Relaxed structures: NiSi

Films of NiSi with (001) faces were cut to different thicknesses. Each has the bulk's composition, and bare surfaces. The in-plane lattice was held at the bulk's, and all atoms relaxed.

The (001) surface of NiSi (Pmmn), 4.7 Å film, relaxed in RPBE (SIESTA):
4
Lattice="3.0127 0 0 0 3.3227 0 0 0 16.2007" pbc="T T F"
Si 0 0 6.488
Ni 1.506 1.661 7.327
Ni 0 0 8.874
Si 1.506 1.661 9.713

The (001) surface of NiSi (Pmmn), 9.4 Å film, relaxed in RPBE (SIESTA):
8
Lattice="3.0127 0 0 0 3.3227 0 0 0 20.8768" pbc="T T F"
Si 0 0 6.396
Ni 1.506 1.661 7.282
Ni 0 0 8.815
Si 1.506 1.661 9.679
Si 0 0 11.198
Ni 1.506 1.661 12.062
Ni 0 0 13.595
Si 1.506 1.661 14.48

The (001) surface of NiSi (Pmmn), 14.0 Å film, relaxed in RPBE (SIESTA):
12
Lattice="3.0127 0 0 0 3.3227 0 0 0 25.5528" pbc="T T F"
Si 0 0 6.352
Ni 1.506 1.661 7.252
Ni 0 0 8.777
Si 1.506 1.661 9.633
Si 0 0 11.129
Ni 1.506 1.661 12.027
Ni 0 0 13.526
Si 1.506 1.661 14.424
Si 0 0 15.919
Ni 1.506 1.661 16.775
Ni 0 0 18.301
Si 1.506 1.661 19.201

The (001) surface of NiSi (Pmmn), 18.7 Å film, relaxed in RPBE (SIESTA):
16
Lattice="3.0127 0 0 0 3.3227 0 0 0 30.2289" pbc="T T F"
Si 0 0 6.302
Ni 1.506 1.661 7.199
Ni 0 0 8.724
Si 1.506 1.661 9.584
Si 0 0 11.078
Ni 1.506 1.661 11.982
Ni 0 0 13.484
Si 1.506 1.661 14.374
Si 0 0 15.855
Ni 1.506 1.661 16.745
Ni 0 0 18.247
Si 1.506 1.661 19.151
Si 0 0 20.645
Ni 1.506 1.661 21.505
Ni 0 0 23.03
Si 1.506 1.661 23.927
